Computed properties of Co5Cu (Pmn21)

The starting structure is that of Co (P6_3/mmc), with 1/6 of the Co replaced by Cu in one ordered arrangement.

PBEsol: plane-wave DFT, gave the structure
PET-OMat-S: machine-learned potential, relaxed for itself
r2SCAN: meta-GGA DFT, at the PBEsol geometry

Computing times, on virtual CPUs of a shared Intel Xeon (Granite Rapids) server
Method | k-points | One run
PBEsol | 12×3×7 | 79 s on 16 CPUs
r2SCAN | 12×3×7 | 4.4 min on 4 CPUs
PET-OMat-S | n/a | under 1 s on 1 CPU
One run is the wall time to compute the 12-atom cell from scratch, at fixed geometry with those k-points, plus any analysis of its bands, orbitals and charges, which differs between methods.

The density of states is a broadened average over interpolated bands, and can be 20% or more from the value at the Fermi level itself. The spins were started parallel, and another order may lie lower. The k-mesh alone can make changes of about 3% in the density of states, so its trend here is hardly resolved.

The crystal is orthorhombic (Pmn21). Its primitive cell in extended XYZ format, in Å:
12
Lattice="2.4711 0 0 0 11.9882 0 0 0 4.2665" pbc="T T T"
Co 1.236 10.027 0.709
Co 1.236 8.002 3.552
Co 1.236 5.968 0.74
Co 1.236 1.972 0.701
Co 1.236 11.97 3.549
Co 0 10.017 2.834
Co 0 6.02 2.873
Co 0 3.986 1.419
Co 0 1.961 2.842
Co 0 0.018 1.416
Cu 1.236 3.986 3.548
Cu 0 8.003 1.415

At 0 K, PET-OMat-S finds no imaginary vibration at the zone centre. In PBEsol it is unstable against its elements.

Property | Method and value
Formation energy (eV/atom) | PBEsol gives 0.074, PET-OMat-S gives 0.074
Bulk modulus (GPa) | PET-OMat-S gives 179
Density of states within 0.4 eV of E_F (states/eV per atom) | PBEsol gives 0.99, r2SCAN gives 0.74